Computed properties of CrCoSb4 (P2/m)

This crystal was derived from MnCoSb4 (P2/m; itself made from FeSb2 by substitution) by replacing Mn by Cr.

Method
PBEsol: plane-wave DFT (Quantum ESPRESSO), gave the structure
PET-OMat-S: machine-learned potential, relaxed for itself

Computing times, on virtual CPUs of a shared server
Method | k-points | One run
PBEsol (Quantum ESPRESSO) | 7×12×6 | 2.9 min on 16 CPUs
PET-OMat-S | n/a | under 1 s on 1 CPU
One run is the wall time to compute the 6-atom cell from scratch, at fixed geometry with those k-points, plus any analysis of its bands, orbitals and charges, which differs between methods.

The density of states is a broadened average over interpolated bands, and can be 20% or more from the value at the Fermi level itself. The spins were started parallel, and another order may lie lower.

Structure
The crystal is monoclinic (P2/m). Its primitive cell in extended XYZ format, in Å:
6
Lattice="5.8183 0 0.0082 0 3.2104 0 0.0092 0 6.5555" pbc="T T T"
Cr 2.914 1.605 3.282
Co 0 0 0
Sb 1.068 0 2.291
Sb 4.76 0 4.273
Sb 1.759 1.605 5.665
Sb 4.068 1.605 0.899

Properties
Property | PBEsol | PET-OMat-S
Formation energy (eV/atom) | −0.030 | 0.007
Spin moment per atom (μB) | 0.31 | n/a
Volume per atom (Å³) | 20.41 | 21.35
Bulk modulus (GPa) | n/a | 58
Density of states at E_F (states/eV per atom) | 0.42 | n/a

It has no band gap in PBEsol, and the states at the Fermi level are mainly Cr d and Co d.

Stability
At 0 K, PET-OMat-S finds it unstable, with imaginary vibration in a supercell of 12 atoms (down to 57i cm⁻¹).